Relaxed structures: BaIn3Bi

The outermost plane of In on both faces of a (100) film of BaIn3Bi was replaced by Al, Ga or Pb. The film has 15 atoms in its cell. They relaxed, at the in-plane lattice that an earlier step gave it.

A (100) film of BaIn3Bi, about 7 Å thick, relaxed in PBEsol:
15
Lattice="4.8805 0 0 0 13.3958 0 0 0 17.8805" pbc="T T F"
In 0 3.528 6.326
In 0 9.774 6.331
In 2.44 11.539 6.364
Bi 2.44 1.639 6.577
Ba 2.44 6.631 6.635
In 2.44 3.458 8.94
In 0 5.067 8.94
Bi 0 7.973 8.94
In 2.44 10.066 8.94
Ba 0 13.369 8.94
Ba 2.44 6.631 11.246
Bi 2.44 1.639 11.304
In 0 9.774 11.55
In 2.44 11.539 11.516
In 0 3.528 11.554

A (100) film of BaIn3Bi, about 7 Å thick, relaxed in r2SCAN:
15
Lattice="4.8805 0 0 0 13.3958 0 0 0 17.8805" pbc="T T F"
In 0 3.559 6.236
In 0 9.76 6.289
In 2.44 11.482 6.282
Bi 2.44 1.664 6.55
Ba 2.44 6.66 6.563
In 2.44 3.455 8.94
In 0 5.047 8.94
Bi 0 7.944 8.94
In 2.44 10.083 8.94
Ba 0 13.373 8.94
Bi 2.44 1.664 11.33
Ba 2.44 6.66 11.318
In 0 3.559 11.644
In 0 9.76 11.592
In 2.44 11.482 11.599

A (100) film of BaIn3Bi, about 7 Å thick, with Al for the outermost In, relaxed in PBEsol:
15
Lattice="4.8805 0 0 0 13.3958 0 0 0 18.2286" pbc="T T F"
Al 2.44 10.481 6.412
Bi 2.44 2.068 6.636
Al 0 9.61 6.576
Al 0 3.619 6.857
Ba 2.44 6.612 6.873
Ba 0 0.301 9.114
In 2.44 3.622 9.114
In 0 5.262 9.114
Bi 0 8.216 9.114
In 2.44 10.576 9.114
Al 0 3.619 11.371
Ba 2.44 6.612 11.356
Bi 2.44 2.068 11.593
Al 0 9.61 11.653
Al 2.44 10.481 11.817

A (100) film of BaIn3Bi, about 7 Å thick, with Al for the outermost In, relaxed in r2SCAN:
15
Lattice="4.8805 0 0 0 13.3958 0 0 0 18.2286" pbc="T T F"
Al 2.44 10.706 6.408
Bi 2.44 1.947 6.632
Al 0 9.774 6.613
Al 0 3.594 6.786
Ba 2.44 6.731 6.795
Ba 0 0.017 9.114
In 2.44 3.537 9.114
In 0 5.19 9.114
Bi 0 8.149 9.114
In 2.44 10.36 9.114
Al 0 3.594 11.442
Ba 2.44 6.731 11.434
Bi 2.44 1.947 11.596
Al 0 9.774 11.616
Al 2.44 10.706 11.82

A (100) film of BaIn3Bi, about 7 Å thick, with Ga for the outermost In, relaxed in PBEsol:
15
Lattice="4.8805 0 0 0 13.3958 0 0 0 18.2286" pbc="T T F"
Bi 2.44 1.802 6.499
Ga 0 3.464 6.486
Ba 2.44 5.779 6.869
Ga 0 10.837 7.744
Ga 2.44 11.832 7.663
Ba 0 0.57 9.114
In 2.44 3.16 9.114
In 0 4.635 9.114
Bi 0 7.592 9.114
In 2.44 9.374 9.114
Ga 0 10.837 10.485
Ga 2.44 11.832 10.566
Ba 2.44 5.779 11.36
Bi 2.44 1.802 11.73
Ga 0 3.464 11.743

A (100) film of BaIn3Bi, about 7 Å thick, with Ga for the outermost In, relaxed in r2SCAN:
15
Lattice="4.8805 0 0 0 13.3958 0 0 0 18.2286" pbc="T T F"
Bi 2.44 1.875 6.448
Ga 0 3.53 6.416
Ba 2.44 5.847 6.813
Ga 2.44 11.732 7.642
Ga 0 10.78 7.735
Ba 0 0.549 9.114
In 2.44 3.18 9.114
In 0 4.62 9.114
Bi 0 7.563 9.114
In 2.44 9.318 9.114
Ga 0 10.78 10.493
Ga 2.44 11.732 10.587
Ba 2.44 5.847 11.416
Bi 2.44 1.875 11.781
Ga 0 3.53 11.812

A (100) film of BaIn3Bi, about 7 Å thick, with Pb for the outermost In, relaxed in PBEsol:
15
Lattice="4.8805 0 0 0 13.3958 0 0 0 18.2286" pbc="T T F"
Pb 0 3.48 6.415
Pb 0 9.781 6.502
Pb 2.44 11.679 6.525
Bi 2.44 1.548 6.615
Ba 2.44 6.718 6.934
Ba 0 0.072 9.114
In 2.44 3.302 9.114
In 0 4.914 9.114
Bi 0 7.946 9.114
In 2.44 10.113 9.114
Ba 2.44 6.718 11.294
Bi 2.44 1.548 11.614
Pb 0 9.781 11.727
Pb 2.44 11.679 11.703
Pb 0 3.48 11.814

A (100) film of BaIn3Bi, about 7 Å thick, with Pb for the outermost In, relaxed in r2SCAN:
15
Lattice="4.8805 0 0 0 13.3958 0 0 0 18.2286" pbc="T T F"
Pb 0 3.658 6.266
Pb 0 9.588 6.325
Pb 2.44 11.499 6.436
Bi 2.44 1.7 6.574
Ba 2.44 6.709 6.833
Ba 0 0.101 9.114
In 2.44 3.346 9.114
In 0 4.909 9.114
Bi 0 7.936 9.114
In 2.44 10.158 9.114
Ba 2.44 6.709 11.396
Bi 2.44 1.7 11.654
Pb 2.44 11.499 11.792
Pb 0 9.588 11.904
Pb 0 3.658 11.962
